Monoclinic Bi2Fe4O9 from first principles

The starting structure is Materials Project mp-504615.

Method
VASP relaxed the atoms and the lattice in PBE+U, with PBE PAW potentials (O, Fe_pv, Bi), a 520 eV cutoff, Gaussian smearing of 0.05 eV, U = 5.3 eV on Fe d and 3×3×4 k-points along the computed cell's own vectors. r2SCAN was run once at that geometry, with no U, from the same starting spins. The spins are collinear and spin–orbit coupling is left out, so no moment has an orbital part. An atom's moment is the part within a sphere round it, so the atoms' moments needn't add up to the cell's. In a test, such moments on V to Ni lay typically 0.2 to 0.4 μB from measured ordered moments. In a test, a search of spin orders like the one below ended with antiparallel spins for three in four known antiferromagnets, and with parallel ones for seven in eight ferromagnets.

Computing times, on virtual CPUs of a shared Intel Xeon server
Method | k-points | Work | Runs | Total CPU time
PBE+U (VASP) | 3×3×4 | 1 cell of 30 atoms, relaxed | 6 | 4 h
r2SCAN (VASP) | 3×3×4 | 1 cell of 30 atoms, fixed geometry | 1 | 86 min
A total includes any relaxation, mostly from another method's geometry, and further runs for band edges, spin states, other properties or references, whose cells and meshes can differ.

The relaxed crystal lies within 0.1 Å of the higher symmetry Pbam. In a test of crystals so near a higher symmetry, about one in twenty had stopped over 1 meV per atom short of its minimum. The PBE+U formation energy is against the pure elements, each relaxed by the same method but with no U on Fe. It includes the fitted corrections of Wang et al. (2021) that the Materials Project uses: −0.687 eV for each O and −2.256 eV for each Fe. In a test on known compounds, such values lay typically 0.05 eV per atom from measured enthalpies, and over 0.18 in one case of ten. It doesn't show whether the crystal is stable against other compounds.

Results
Net spin moment of the 30-atom cell: PBE+U gives 0.00 μB, r2SCAN gives 0.00 μB
Formation energy: PBE+U gives −1.683 eV/atom
Volume: PBE+U gives 14.23 Å³ per atom

In PBE+U the state given has antiparallel spins that cancel, and a gap at the computed k-points. Its spins started with sizes of 5 μB on Fe. The crystal was first relaxed from a start with parallel spins, and two other patterns of signs were then tried at that geometry. The lower lay 120 meV per atom of Fe below the first state, so it was relaxed in its turn and is the one given. The first had parallel spins, with a net moment of 40.00 μB for this cell. An order that wasn't tried may lie lower. The relaxation kept the symmetry of the atoms and their starting spins. Any distortions of under 0.02 Å were then averaged out. The crystal started in the space group Pbam and ended in P21/c. That change may belong to this one state at 0 K, and need not be seen in a sample.

Structure
The crystal is monoclinic (P21/c). Its 30-atom cell in fractional coordinates:
a, b, c = 8.103, 8.585, 6.138 Å; α, β, γ = 90°, 89.77°, 90°
O 0.5 0.5 0.5
O 0 0 0.5
O 0.8749 0.2911 0.2403
O 0.1255 0.7079 0.2433
O 0.3745 0.2079 0.7567
O 0.6251 0.7911 0.7597
O 0.1251 0.7089 0.7597
O 0.8745 0.2921 0.7567
O 0.6255 0.7921 0.2433
O 0.3749 0.2089 0.2403
O 0.6344 0.0907 0.496
O 0.3656 0.9093 0.504
O 0.1344 0.4093 0.496
O 0.8656 0.5907 0.504
O 0.652 0.0641 0.9983
O 0.348 0.9359 0.0017
O 0.152 0.4359 0.9983
O 0.848 0.5641 0.0017
Fe 0.0023 0.4996 0.2583
Fe 0.4977 0.9996 0.7417
Fe 0.9977 0.5004 0.7417
Fe 0.5023 0.0004 0.2583
Fe 0.8543 0.1637 0.5003
Fe 0.1457 0.8363 0.4997
Fe 0.3543 0.3363 0.5003
Fe 0.6457 0.6637 0.4997
Bi 0.6833 0.3207 0.0015
Bi 0.3167 0.6793 0.9985
Bi 0.1833 0.1793 0.0015
Bi 0.8167 0.8207 0.9985

Spin moments in μB, in the same order of atoms:
PBE+U: 0.00 0.00 0.15 −0.02 −0.02 0.15 −0.15 0.02 0.02 −0.15 0.10 −0.10 −0.10 0.10 0.00 0.00 0.00 0.00 4.29 4.29 −4.29 −4.29 4.19 −4.19 −4.19 4.19 0.02 −0.02 −0.02 0.02
r2SCAN: 0.00 0.00 0.20 −0.03 −0.03 0.20 −0.20 0.03 0.03 −0.20 0.12 −0.12 −0.12 0.12 −0.01 0.01 0.01 −0.01 4.09 4.09 −4.09 −4.09 3.94 −3.94 −3.94 3.94 0.03 −0.03 −0.03 0.03